Relaxed structures: Cu2Al3

Biaxial strain was applied to Cu2Al3 in the (0001) plane. Positive strain is tensile. The atoms and the rest of the lattice relaxed, so that the only stress is the imposed one.

Cu2Al3 (P-3m1), -1.6% biaxial strain in the (0001) plane, relaxed in PBE (our DFT code):
{"group": "P-3m1", "cell": {"a": 4.076, "c": 5.081}, "sites": [["Al", "1a", 0, 0, 0], ["Al", "2d", "1/3", "2/3", 0.6491], ["Cu", "2d", "1/3", "2/3", 0.1617]]}

Cu2Al3 (P-3m1), -1.6% biaxial strain in the (0001) plane, relaxed in PBEsol (VASP):
{"group": "P-3m1", "cell": {"a": 4.036, "c": 5.025}, "sites": [["Al", "1a", 0, 0, 0], ["Al", "2d", "1/3", "2/3", 0.6489], ["Cu", "2d", "1/3", "2/3", 0.1598]]}

Cu2Al3 (P-3m1), -1.6% biaxial strain in the (0001) plane, relaxed in r2SCAN (our DFT code):
{"group": "P-3m1", "cell": {"a": 4.036, "c": 5.02}, "sites": [["Al", "1a", 0, 0, 0], ["Al", "2d", "1/3", "2/3", 0.6501], ["Cu", "2d", "1/3", "2/3", 0.1614]]}

Cu2Al3 (P-3m1), -1.6% biaxial strain in the (0001) plane, relaxed in LDA (SIESTA):
{"group": "P-3m1", "cell": {"a": 4.003, "c": 4.987}, "sites": [["Al", "1a", 0, 0, 0], ["Al", "2d", "1/3", "2/3", 0.6483], ["Cu", "2d", "1/3", "2/3", 0.1582]]}

Cu2Al3 (P-3m1), -0.8% biaxial strain in the (0001) plane, relaxed in PBE (our DFT code):
{"group": "P-3m1", "cell": {"a": 4.109, "c": 5.061}, "sites": [["Al", "1a", 0, 0, 0], ["Al", "2d", "1/3", "2/3", 0.649], ["Cu", "2d", "1/3", "2/3", 0.1608]]}

Cu2Al3 (P-3m1), -0.8% biaxial strain in the (0001) plane, relaxed in PBEsol (VASP):
{"group": "P-3m1", "cell": {"a": 4.069, "c": 5.007}, "sites": [["Al", "1a", 0, 0, 0], ["Al", "2d", "1/3", "2/3", 0.6489], ["Cu", "2d", "1/3", "2/3", 0.1589]]}

Cu2Al3 (P-3m1), -0.8% biaxial strain in the (0001) plane, relaxed in r2SCAN (our DFT code):
{"group": "P-3m1", "cell": {"a": 4.069, "c": 5.004}, "sites": [["Al", "1a", 0, 0, 0], ["Al", "2d", "1/3", "2/3", 0.65], ["Cu", "2d", "1/3", "2/3", 0.1606]]}

Cu2Al3 (P-3m1), -0.8% biaxial strain in the (0001) plane, relaxed in LDA (SIESTA):
{"group": "P-3m1", "cell": {"a": 4.036, "c": 4.969}, "sites": [["Al", "1a", 0, 0, 0], ["Al", "2d", "1/3", "2/3", 0.6481], ["Cu", "2d", "1/3", "2/3", 0.1573]]}

Cu2Al3 (P-3m1), +0.8% biaxial strain in the (0001) plane, relaxed in PBE (our DFT code):
{"group": "P-3m1", "cell": {"a": 4.175, "c": 5.028}, "sites": [["Al", "1a", 0, 0, 0], ["Al", "2d", "1/3", "2/3", 0.6487], ["Cu", "2d", "1/3", "2/3", 0.1588]]}

Cu2Al3 (P-3m1), +0.8% biaxial strain in the (0001) plane, relaxed in PBEsol (VASP):
{"group": "P-3m1", "cell": {"a": 4.134, "c": 4.974}, "sites": [["Al", "1a", 0, 0, 0], ["Al", "2d", "1/3", "2/3", 0.6485], ["Cu", "2d", "1/3", "2/3", 0.1569]]}

Cu2Al3 (P-3m1), +0.8% biaxial strain in the (0001) plane, relaxed in r2SCAN (our DFT code):
{"group": "P-3m1", "cell": {"a": 4.134, "c": 4.978}, "sites": [["Al", "1a", 0, 0, 0], ["Al", "2d", "1/3", "2/3", 0.6499], ["Cu", "2d", "1/3", "2/3", 0.1592]]}

Cu2Al3 (P-3m1), +0.8% biaxial strain in the (0001) plane, relaxed in LDA (SIESTA):
{"group": "P-3m1", "cell": {"a": 4.101, "c": 4.936}, "sites": [["Al", "1a", 0, 0, 0], ["Al", "2d", "1/3", "2/3", 0.6476], ["Cu", "2d", "1/3", "2/3", 0.1553]]}

Cu2Al3 (P-3m1), +1.6% biaxial strain in the (0001) plane, relaxed in PBE (our DFT code):
{"group": "P-3m1", "cell": {"a": 4.209, "c": 5.011}, "sites": [["Al", "1a", 0, 0, 0], ["Al", "2d", "1/3", "2/3", 0.6484], ["Cu", "2d", "1/3", "2/3", 0.1577]]}

Cu2Al3 (P-3m1), +1.6% biaxial strain in the (0001) plane, relaxed in PBEsol (VASP):
{"group": "P-3m1", "cell": {"a": 4.167, "c": 4.958}, "sites": [["Al", "1a", 0, 0, 0], ["Al", "2d", "1/3", "2/3", 0.6481], ["Cu", "2d", "1/3", "2/3", 0.1558]]}

Cu2Al3 (P-3m1), +1.6% biaxial strain in the (0001) plane, relaxed in r2SCAN (our DFT code):
{"group": "P-3m1", "cell": {"a": 4.167, "c": 4.966}, "sites": [["Al", "1a", 0, 0, 0], ["Al", "2d", "1/3", "2/3", 0.6497], ["Cu", "2d", "1/3", "2/3", 0.1584]]}

Cu2Al3 (P-3m1), +1.6% biaxial strain in the (0001) plane, relaxed in LDA (SIESTA):
{"group": "P-3m1", "cell": {"a": 4.133, "c": 4.92}, "sites": [["Al", "1a", 0, 0, 0], ["Al", "2d", "1/3", "2/3", 0.6471], ["Cu", "2d", "1/3", "2/3", 0.154]]}

Cu2Al3 (P-3m1), +1.6% biaxial strain in the (0001) plane, other dimensions held, relaxed in PBE (our DFT code):
{"group": "P-3m1", "cell": {"a": 4.209, "c": 5.043}, "sites": [["Al", "1a", 0, 0, 0], ["Al", "2d", "1/3", "2/3", 0.6488], ["Cu", "2d", "1/3", "2/3", 0.1586]]}

Cu2Al3 (P-3m1), +1.6% biaxial strain in the (0001) plane, other dimensions held, relaxed in PBEsol (VASP):
{"group": "P-3m1", "cell": {"a": 4.167, "c": 4.991}, "sites": [["Al", "1a", 0, 0, 0], ["Al", "2d", "1/3", "2/3", 0.6485], ["Cu", "2d", "1/3", "2/3", 0.1566]]}

Cu2Al3 (P-3m1), +1.6% biaxial strain in the (0001) plane, other dimensions held, relaxed in r2SCAN (our DFT code):
{"group": "P-3m1", "cell": {"a": 4.167, "c": 4.991}, "sites": [["Al", "1a", 0, 0, 0], ["Al", "2d", "1/3", "2/3", 0.65], ["Cu", "2d", "1/3", "2/3", 0.159]]}

Cu2Al3 (P-3m1), +1.6% biaxial strain in the (0001) plane, other dimensions held, relaxed in LDA (SIESTA):
{"group": "P-3m1", "cell": {"a": 4.133, "c": 4.955}, "sites": [["Al", "1a", 0, 0, 0], ["Al", "2d", "1/3", "2/3", 0.6476], ["Cu", "2d", "1/3", "2/3", 0.1548]]}
